Relaxed structures: Sn2FeTaO6

In Sn2FeTaO6, every Fe atom was replaced by Sc, Co or Ru. Each began in the structure of Sn2FeTaO6, and the atoms and the lattice relaxed within its symmetry.

Sn2ScTaO6 (Fm-3m), held on the lattice of Sn2FeTaO6, relaxed in PBEsol (VASP):
{"group": "Fm-3m", "cell": {"a": 7.937}, "sites": [["O", "24e", 0, 0, 0.2458], ["Sc", "4b", 0, 0, 0.5], ["Sn", "8c", 0.25, 0.25, 0.25], ["Ta", "4a", 0, 0, 0]]}
